Crystal record: Zr6RuSe2 (P-62m)

Zr6RuSe2 was modelled from Zr6RuTe2 (P-62m) by replacing Te by Se.

The geometry is from r2SCAN (our DFT code, 500 eV cutoff) under symmetry constraints. Values from the hybrid HSE06 (our DFT code) and PBEsol (our DFT code) follow a separate relaxation.

Computing times, on virtual CPUs of a shared AMD EPYC server
Method | k-points | One run
r2SCAN (our DFT code) | 4×4×8 | 44 s on 1 CPU
PBEsol (our DFT code) | 4×4×8 | 28 s on 1 CPU
rMS-RPBEl (VASP) | 4×4×8 | not given
HSE06 (our DFT code) | 4×4×8 | 81 s on 4 CPUs
HSE12s (our DFT code) | 4×4×8 | 93 s on 4 CPUs
PBEsol+DMFT (w2dynamics) | 10×6×6 | not given
One run is the wall time to compute the 9-atom cell from scratch, at fixed geometry with those k-points, plus any analysis of its bands, orbitals and charges, which differs between methods. DMFT's k-points and times are for primitive cells, which can have fewer atoms, and one run covers its bands and all the iterations of its loop.

HSE06 tends to make a metal's bands too wide and its moments too large, so a GGA is often nearer to measurement. The density of states is a broadened average over interpolated bands, and can be 20% or more from the value at the Fermi level itself.

The crystal is hexagonal (P-62m). Its primitive cell in fractional coordinates:
a, b, c = 7.606, 7.606, 3.581 Å; α, β, γ = 90°, 90°, 120°
Zr 0.4148 0 0
Zr 0.5852 0.5852 0
Zr 0 0.4148 0
Zr 0.7459 0 0.5
Zr 0.2541 0.2541 0.5
Zr 0 0.7459 0.5
Ru 0 0 0
Se 0.3333 0.6667 0.5
Se 0.6667 0.3333 0.5

Property | Method and value
Formation energy (eV/atom) | r2SCAN gives −0.808, HSE06 gives −0.831, PBEsol gives −0.780
Volume per atom (Å³) | r2SCAN gives 19.93, HSE06 gives 19.69, PBEsol gives 19.27
Bulk modulus (GPa) | r2SCAN gives 126, HSE06 gives 130, PBEsol gives 133
Density of states within 0.4 eV of E_F (states/eV per atom) | r2SCAN gives 0.73, HSE06 gives 0.56, PBEsol gives 0.79
Shear modulus (GPa) | r2SCAN gives 61, HSE06 gives 67, PBEsol gives 61
Debye temperature from elasticity (K) | r2SCAN gives 350, HSE06 gives 366, PBEsol gives 348

It has no band gap in r2SCAN, and the states at the Fermi level are mainly Zr d. It has none in HSE06 or HSE12s either. Dynamical mean-field theory (PBEsol+DMFT in w2dynamics; U = 4.7 eV and J = 0.62 eV on Ru d; a static U of 3 eV on Se p) describes the paramagnet at 600 K. Such results depend on U and J, and some true Mott insulators stay metals. The paramagnet is a Fermi liquid. It has a mass enhancement of 1.0 and no large unscreened d moment.

At 0 K, PBEsol finds no imaginary vibration at the zone centre.